Orthorhombic CuZn3Ga from first principles

The starting structure is a calculated one from the Alexandria database (agm005797973).

The geometry is from r2SCAN (our DFT code, 500 eV cutoff) under symmetry constraints. Values from PBEsol (our DFT code) and the machine-learned potential PET-MAD-S 1.6 follow a separate relaxation.

Computing times, on virtual CPUs of a shared AMD EPYC server
Method | k-points | One run
r2SCAN (our DFT code) | 9×9×6 | 86 s on 2 CPUs
r2SCAN (VASP) | 9×9×6 | not given
PBEsol (our DFT code) | 9×9×6 | 70 s on 1 CPU
r2SCAN (our DFT code, second run) | 9×9×6 | 52 s on 1 CPU
HSE06 (our DFT code) | 9×9×6 | 66 s on 12 CPUs
HISS (our DFT code) | 9×9×6 | 51 s on 12 CPUs
PET-MAD-S 1.6 | n/a | under 1 s on 1 CPU
One run is the wall time to compute the 10-atom cell from scratch, at fixed geometry with those k-points, plus any analysis of its bands, orbitals and charges, which differs between methods.

The density of states is a broadened average over interpolated bands, and can be 20% or more from the value at the Fermi level itself.

The crystal is orthorhombic (Cmcm). Its primitive cell in POSCAR format:
CuZn3Ga
1.0
2.1437 -5.8048 0
2.1437 5.8048 0
0 0 5.7369
Cu Zn Ga
2 6 2
Direct
0.9988 0.0012 0.75
0.0012 0.9988 0.25
0.6169 0.3831 0.75
0.3831 0.6169 0.25
0.8187 0.1813 0.0062
0.1813 0.8187 0.9938
0.1813 0.8187 0.5062
0.8187 0.1813 0.4938
0.3885 0.6115 0.75
0.6115 0.3885 0.25

Property | r2SCAN | PBEsol | PET-MAD-S 1.6
Formation energy (eV/atom) | −0.018 | −0.028 | −0.041
Volume per atom (Å³) | 14.28 | 14.09 | 14.34
Bulk modulus (GPa) | n/a | 96 | 87
Density of states at E_F (states/eV per atom) | 0.20 | 0.20 | n/a
Shear modulus (GPa) | n/a | 46 | 42
Debye temperature from elasticity (K) | n/a | 334 | 322
Highest phonon at Γ (cm⁻¹) | n/a | 223 | 229

It has no band gap in r2SCAN. It has none in HSE06 or HISS either.

At 0 K, PBEsol finds no imaginary vibration at the zone centre.